Computed properties of Mg3RuPd2Sn3 (P-62m)

The starting structure is a calculated one from the Alexandria database (agm004504044).

Method
r2SCAN: meta-GGA DFT (our DFT code), gave the structure
HSE06: hybrid DFT (our DFT code), at the r2SCAN geometry
PBEsol: plane-wave DFT (our DFT code), relaxed for itself
PET-MAD-S 1.6: machine-learned potential, relaxed for itself

Computing times, on virtual CPUs of a shared AMD EPYC server
Method | k-points | One run
r2SCAN (our DFT code) | 5×5×10 | 65 s on 1 CPU
r2SCAN (VASP) | 5×5×10 | not given
PBEsol (our DFT code) | 5×5×10 | 38 s on 1 CPU
r2SCAN+SOC (our DFT code) | 5×5×10 | 75 s on 2 CPUs
HSE06 (our DFT code) | 5×5×10 | 68 s on 8 CPUs
HISS (our DFT code) | 5×5×10 | 67 s on 8 CPUs
PET-MAD-S 1.6 | n/a | under 1 s on 1 CPU
One run is the wall time to compute the 9-atom cell from scratch, at fixed geometry with those k-points, plus any analysis of its bands, orbitals and charges, which differs between methods.

HSE06 tends to make a metal's bands too wide and its moments too large, so a GGA is often nearer to measurement. The density of states is a broadened average over interpolated bands, and can be 20% or more from the value at the Fermi level itself.

Structure
The crystal is hexagonal (P-62m). Its primitive cell in extended XYZ format, in Å:
9
Lattice="7.5691 0 0 -3.7845 6.555 0 0 0 3.3658" pbc="T T T"
Mg -2.328 4.033 0
Mg 4.657 0 0
Mg 1.456 2.522 0
Ru 0 0 0
Pd 3.785 2.185 1.683
Pd 0 4.37 1.683
Sn -1.06 1.835 1.683
Sn 2.119 0 1.683
Sn 2.725 4.72 1.683

Properties
Property | r2SCAN | HSE06 | PBEsol | PET-MAD-S 1.6
Formation energy (eV/atom) | −0.433 | n/a | −0.465 | −0.453
Volume per atom (Å³) | 18.56 | n/a | 18.29 | 18.36
Bulk modulus (GPa) | n/a | n/a | 101 | 89
Density of states at E_F (states/eV per atom) | 0.45 | 0.38 | 0.48 | n/a
Highest phonon at Γ (cm⁻¹) | n/a | n/a | 256 | 258

It has no band gap in r2SCAN. It has none in HSE06 or HISS either. With 7×7×13 k-points in place of 5×5×10, r2SCAN gives a density of states at E_F of 0.41 states/eV per atom.

Stability
At 0 K, PBEsol finds no imaginary vibration at the zone centre.